Computed properties of Mg2Cd2Zn4Te3Se5 (Pm)

Mg2Cd2Zn4Te3Se5 was modelled from MgCdZn2Te4 (R3m; itself made from ZnTe by substitution) by replacing 62.5% of the Te by Se in an ordered pattern.

Method
Structure relaxed by HSE06 in the program VASP. Also run on that structure: G0W0@r2SCAN (VASP).

Computing times, on virtual CPUs of a shared Intel Xeon server
Method | k-points | One run
HSE06 (VASP) | 3×2×1 | 4.9 min on 6 CPUs
r2SCAN (VASP) | 6×3×2 | 4.6 min on 8 CPUs
r2SCAN0 (VASP) | 3×2×1 | 2.9 min on 6 CPUs
G0W0@r2SCAN (VASP) | 3×2×1 | 18 min on 16 CPUs
One run is the wall time to compute the 16-atom cell from scratch, at fixed geometry with those k-points, plus any analysis of its bands, orbitals and charges, which differs between methods. Semilocal runs correct the energies, forces and stresses of HSE06 (VASP) for a coarse k-mesh, and a single run's time leaves them out.

The G0W0@r2SCAN gap is rough, as its basis and k-mesh aren't fully converged. Spin-orbit coupling is left out of the properties listed below, though the crystal holds Te. The HSE06 k-mesh is coarse, which can put its gap about 0.1 eV off.

Structure
The crystal is monoclinic (Pm). Its primitive cell in fractional coordinates:
a, b, c = 4.27, 7.381, 14.262 Å; α, β, γ = 100.07°, 90°, 90°
Mg 0 0.1442 0.3826
Mg 0.5 0.6054 0.3642
Zn 0 0.8862 0.6278
Zn 0.5 0.3615 0.6193
Zn 0.5 0.8759 0.1214
Zn 0 0.3722 0.1243
Cd 0.5 0.1151 0.882
Cd 0 0.6414 0.8836
Se 0 0.9385 0.8054
Se 0 0.1879 0.5666
Se 0 0.4311 0.3029
Se 0 0.691 0.0724
Se 0.5 0.1904 0.0713
Te 0.5 0.4326 0.8054
Te 0.5 0.6873 0.5627
Te 0.5 0.9393 0.3081

Stability
At 0 K, the machine-learned potential PET-OMat-S+D3(BJ) finds no imaginary vibration in a supercell of 32 atoms. Its HSE06 energy of mixing from MgCdZn2Te4 and MgCdZn2Se4 in the R3m structure is +33 meV/atom.

Properties
Band gap (eV): HSE06 gives 1.43, G0W0@r2SCAN gives 1.61
Formation energy (eV/atom): HSE06 gives −0.825
Volume per atom (Å³): HSE06 gives 27.66

In HSE06 the gap is direct in this ordered cell; the valence edge is mainly Te p; the conduction edge is mainly Zn s and Se s. SOGGA typically makes a semiconductor's gap 1.2 eV too narrow. SOGGA in the program VASP disagrees on the band gap, giving 0.41 eV. PBEsol in the program VASP disagrees on the band gap, giving 0.44 eV.